Relaxed structures: Hf2TaSSe5

In a sheet of Hf2TaSSe5, one Ta atom in 5 was replaced by Nb or Bi. All runs used one cell of 45 atoms, in which the atoms and the in-plane lattice relaxed.

A sheet of Hf2TaSSe5, relaxed in HSE06:
45
Lattice="-9.0908 9.4953 0 -9.0908 -9.4953 0 0 0 16.2706" pbc="T T F"
Se -9.091 -7.343 6.542
Se -10.909 -4.274 6.524
Se -7.273 -4.274 6.524
Se -14.545 2.153 6.542
Se -10.909 2.153 6.542
Se -7.273 2.153 6.542
Se -3.636 2.153 6.542
Se -12.727 5.221 6.524
Se -9.091 5.221 6.524
Se -5.454 5.221 6.524
S -16.363 -1.052 6.703
S -12.727 -1.052 6.703
S -9.091 -1.052 6.703
S -5.454 -1.052 6.703
S -1.818 -1.052 6.703
Ta -10.909 -6.333 8.124
Ta -7.273 -6.333 8.124
Hf -12.727 -3.163 8.132
Hf -9.091 -3.163 8.132
Hf -5.454 -3.163 8.132
Hf -14.545 -0.006 8.113
Hf -10.909 -0.006 8.113
Hf -7.273 -0.006 8.113
Hf -3.636 -0.006 8.113
Ta -12.727 3.162 8.124
Ta -9.091 3.162 8.124
Ta -5.454 3.162 8.124
Hf -10.909 6.332 8.132
Hf -7.273 6.332 8.132
Hf -9.091 9.489 8.113
Se -12.727 -5.329 9.698
Se -9.091 -5.329 9.698
Se -5.454 -5.329 9.698
Se -16.363 1.127 9.727
Se -12.727 1.127 9.727
Se -9.091 1.127 9.727
Se -5.454 1.127 9.727
Se -1.818 1.127 9.727
Se -10.909 4.166 9.698
Se -7.273 4.166 9.698
Se -14.545 -2.113 9.76
Se -10.909 -2.113 9.76
Se -7.273 -2.113 9.76
Se -3.636 -2.113 9.76
Se -9.091 7.382 9.76

Nb substituting for Ta in a sheet of Hf2TaSSe5, 1 in 5, relaxed in r2SCAN:
45
Lattice="-9.1284 9.5384 0 -9.1284 -9.5384 0 0 0 16.2706" pbc="T T F"
Se -9.143 -7.426 6.485
Se -10.954 -4.254 6.526
Se -7.34 -4.291 6.55
Se -3.637 2.113 6.485
Se -12.806 5.247 6.538
Se -9.102 5.247 6.538
Se -5.44 5.247 6.55
Se -14.648 2.161 6.552
Se -10.954 2.194 6.604
Se -7.26 2.161 6.552
S -16.433 -1.067 6.712
S -5.475 -1.067 6.712
S -1.826 -1.081 6.704
S -12.782 -1.041 6.724
S -9.126 -1.041 6.724
Nb -10.954 -6.361 8.118
Ta -7.529 -6.361 8.121
Hf -12.75 -3.159 8.137
Hf -9.158 -3.159 8.137
Hf -5.499 -3.171 8.136
Hf -14.628 -0.01 8.109
Hf -10.954 0.034 8.103
Hf -7.28 -0.01 8.109
Hf -3.622 -0.021 8.112
Hf -0.029 -0.021 8.112
Ta -12.922 3.174 8.125
Ta -8.986 3.174 8.125
Ta -5.25 3.178 8.121
Hf -10.954 6.323 8.137
Hf -7.28 6.367 8.136
Se -10.954 4.15 9.63
Se -5.528 -5.356 9.685
Se -3.653 -2.141 9.741
Se -16.468 1.133 9.703
Se -12.805 1.133 9.717
Se -9.103 1.133 9.717
Se -5.44 1.133 9.703
Se -1.826 1.099 9.723
Se -7.252 4.183 9.685
Se -9.127 7.397 9.741
Se -12.76 -5.309 9.752
Se -9.148 -5.309 9.752
Se -14.603 -2.111 9.753
Se -10.954 -2.098 9.762
Se -7.305 -2.111 9.753

Nb substituting for Ta in a sheet of Hf2TaSSe5, 1 in 5, relaxed in PBEsol:
45
Lattice="-8.9612 9.3553 0 -8.9612 -9.3553 0 0 0 16.2706" pbc="T T F"
Se -8.978 -7.274 6.476
Se -10.753 -4.188 6.502
Se -7.202 -4.21 6.522
Se -14.386 2.114 6.524
Se -7.12 2.114 6.524
Se -3.567 2.082 6.476
Se -12.573 5.145 6.517
Se -8.934 5.145 6.517
Se -5.344 5.145 6.522
Se -10.753 2.159 6.593
S -1.792 -1.058 6.682
S -16.137 -1.043 6.686
S -12.549 -1.022 6.698
S -8.958 -1.022 6.698
S -5.369 -1.043 6.686
Nb -10.753 -6.238 8.121
Ta -7.355 -6.239 8.124
Hf -12.516 -3.103 8.13
Hf -8.991 -3.103 8.13
Hf -5.404 -3.109 8.129
Hf -14.365 -0.012 8.11
Hf -10.753 0.034 8.101
Hf -7.142 -0.012 8.11
Hf -3.556 -0.017 8.114
Hf -0.029 -0.017 8.114
Ta -12.699 3.114 8.127
Ta -8.808 3.114 8.127
Ta -5.19 3.117 8.124
Hf -10.753 6.199 8.134
Hf -7.142 6.247 8.129
Se -10.753 4.069 9.648
Se -5.431 -5.243 9.719
Se -16.162 1.107 9.731
Se -12.571 1.107 9.739
Se -8.936 1.107 9.739
Se -5.345 1.107 9.731
Se -1.792 1.087 9.749
Se -7.115 4.112 9.719
Se -12.525 -5.212 9.767
Se -8.982 -5.212 9.767
Se -14.331 -2.073 9.776
Se -10.753 -2.06 9.78
Se -7.176 -2.073 9.776
Se -3.588 -2.098 9.762
Se -8.958 7.257 9.762

Nb substituting for Ta in a sheet of Hf2TaSSe5, 1 in 5, relaxed in HSE06:
45
Lattice="-9.0916 9.5105 0 -9.0916 -9.5105 0 0 0 16.2706" pbc="T T F"
Se -9.118 -7.401 6.476
Se -7.316 -4.285 6.543
Se -10.91 -4.249 6.522
Se -3.611 2.11 6.476
Se -12.757 5.225 6.529
Se -9.063 5.225 6.529
Se -5.412 5.225 6.543
Se -14.599 2.166 6.553
Se -10.91 2.2 6.604
Se -7.22 2.166 6.553
S -16.367 -1.067 6.702
S -5.452 -1.067 6.702
S -1.818 -1.083 6.692
S -12.73 -1.037 6.713
S -9.09 -1.037 6.713
Nb -10.91 -6.338 8.119
Ta -7.54 -6.339 8.123
Hf -5.48 -3.168 8.138
Hf -12.697 -3.144 8.138
Hf -9.123 -3.144 8.138
Hf -14.573 -0.008 8.107
Hf -10.91 0.039 8.104
Hf -7.247 -0.008 8.107
Hf -3.605 -0.027 8.111
Hf -0.031 -0.027 8.111
Ta -12.877 3.163 8.126
Ta -8.943 3.163 8.126
Ta -5.188 3.172 8.123
Hf -10.91 6.297 8.136
Hf -7.249 6.343 8.138
Se -10.91 4.127 9.632
Se -5.518 -5.351 9.685
Se -3.638 -2.137 9.749
Se -16.409 1.134 9.707
Se -12.757 1.134 9.726
Se -9.063 1.134 9.726
Se -5.411 1.134 9.707
Se -1.818 1.102 9.724
Se -7.21 4.16 9.685
Se -9.09 7.374 9.749
Se -12.695 -5.294 9.766
Se -9.124 -5.294 9.766
Se -14.544 -2.102 9.762
Se -10.91 -2.086 9.774
Se -7.276 -2.102 9.762

Bi substituting for Ta in a sheet of Hf2TaSSe5, 1 in 5, relaxed in r2SCAN:
45
Lattice="-9.2717 9.6813 0 -9.2717 -9.6813 0 0 0 16.2706" pbc="T T F"
Se -9.003 -7.61 6.539
Se -11.126 -4.062 6.461
Se -11.126 2.139 6.494
Se -3.977 2.072 6.539
Se -14.723 2.171 6.548
Se -7.529 2.171 6.548
Se -7.351 -4.368 6.578
Se -12.95 5.322 6.582
Se -9.302 5.322 6.582
Se -5.63 5.313 6.578
S -16.651 -1.107 6.745
S -5.601 -1.107 6.745
S -1.854 -1.091 6.747
S -12.984 -1.035 6.729
S -9.268 -1.035 6.729
Hf -9.257 -9.664 8.098
Bi -11.126 -6.458 8.069
Ta -7.121 -6.457 8.126
Hf -12.999 -3.241 8.123
Hf -9.253 -3.241 8.123
Hf -5.516 -3.182 8.145
Hf -14.791 -0.043 8.12
Hf -11.126 -0.034 8.123
Hf -7.461 -0.043 8.12
Hf -3.723 0.017 8.098
Ta -12.785 3.219 8.131
Ta -9.467 3.219 8.131
Ta -5.859 3.224 8.126
Hf -11.126 6.483 8.144
Hf -7.465 6.499 8.145
Se -5.459 -5.419 9.706
Se -13.218 -5.334 9.654
Se -9.033 -5.334 9.654
Se -11.126 -2.157 9.715
Se -3.713 -2.185 9.746
Se -14.861 -2.123 9.731
Se -7.391 -2.123 9.731
Se -1.854 0.912 9.748
Se -12.951 1.15 9.694
Se -9.301 1.15 9.694
Se -16.641 1.166 9.678
Se -5.611 1.166 9.678
Se -7.521 4.263 9.706
Se -9.267 7.496 9.746
Se -11.126 4.297 9.765

Bi substituting for Ta in a sheet of Hf2TaSSe5, 1 in 5, relaxed in PBEsol:
45
Lattice="-9.1144 9.5029 0 -9.1144 -9.5029 0 0 0 16.2706" pbc="T T F"
Se -10.937 -3.983 6.435
Se -8.842 -7.469 6.531
Se -3.918 2.034 6.531
Se -14.465 2.127 6.52
Se -10.937 2.119 6.493
Se -7.41 2.127 6.52
Se -7.227 -4.29 6.558
Se -12.731 5.219 6.554
Se -9.143 5.219 6.554
Se -5.533 5.213 6.558
S -16.363 -1.083 6.718
S -5.511 -1.083 6.718
S -1.823 -1.076 6.734
S -12.761 -1.004 6.7
S -9.114 -1.004 6.7
Bi -10.937 -6.335 8.079
Ta -6.986 -6.34 8.126
Hf -12.785 -3.17 8.111
Hf -9.089 -3.17 8.111
Hf -5.412 -3.123 8.134
Hf -18.21 0.007 8.101
Hf -14.535 -0.046 8.124
Hf -10.937 -0.02 8.12
Hf -7.34 -0.046 8.124
Hf -3.665 0.007 8.101
Ta -12.615 3.157 8.136
Ta -9.259 3.157 8.136
Ta -5.775 3.163 8.126
Hf -10.937 6.346 8.143
Hf -7.348 6.38 8.134
Se -5.361 -5.313 9.738
Se -13.007 -5.22 9.671
Se -8.868 -5.22 9.671
Se -10.937 -2.112 9.724
Se -16.364 1.143 9.698
Se -12.735 1.125 9.724
Se -9.139 1.125 9.724
Se -5.51 1.143 9.698
Se -7.399 4.19 9.738
Se -3.649 -2.155 9.771
Se -14.617 -2.084 9.753
Se -7.258 -2.084 9.753
Se -1.823 0.879 9.776
Se -10.937 4.203 9.772
Se -9.111 7.348 9.771

Bi substituting for Ta in a sheet of Hf2TaSSe5, 1 in 5, relaxed in HSE06:
45
Lattice="-9.2658 9.665 0 -9.2658 -9.665 0 0 0 16.2706" pbc="T T F"
Se -11.119 2.09 6.417
Se -8.992 -7.59 6.542
Se -11.119 -4.057 6.457
Se -3.98 2.075 6.542
Se -7.352 -4.37 6.579
Se -14.708 2.191 6.569
Se -7.53 2.191 6.569
Se -12.942 5.307 6.59
Se -9.296 5.307 6.59
Se -5.621 5.295 6.579
S -16.644 -1.113 6.745
S -5.594 -1.113 6.745
S -1.853 -1.092 6.742
S -12.981 -1.031 6.725
S -9.257 -1.031 6.725
Bi -11.119 -6.452 8.068
Ta -7.146 -6.439 8.137
Hf -12.983 -3.217 8.118
Hf -9.255 -3.217 8.118
Hf -18.522 0.005 8.1
Hf -14.784 -0.024 8.107
Hf -11.119 -0.006 8.122
Hf -7.453 -0.024 8.107
Hf -3.716 0.005 8.1
Ta -12.65 3.209 8.125
Ta -9.588 3.209 8.125
Ta -5.826 3.226 8.137
Hf -11.119 6.445 8.141
Hf -5.517 -3.187 8.158
Hf -7.455 6.478 8.158
Se -5.444 -5.432 9.689
Se -13.213 -5.331 9.654
Se -9.025 -5.331 9.654
Se -11.119 -2.156 9.719
Se -3.713 -2.183 9.749
Se -14.847 -2.111 9.73
Se -7.391 -2.111 9.73
Se -16.638 1.167 9.681
Se -12.942 1.152 9.685
Se -9.296 1.152 9.685
Se -5.6 1.167 9.681
Se -7.528 4.233 9.689
Se -9.259 7.482 9.749
Se -1.853 0.908 9.751
Se -11.119 4.326 9.83
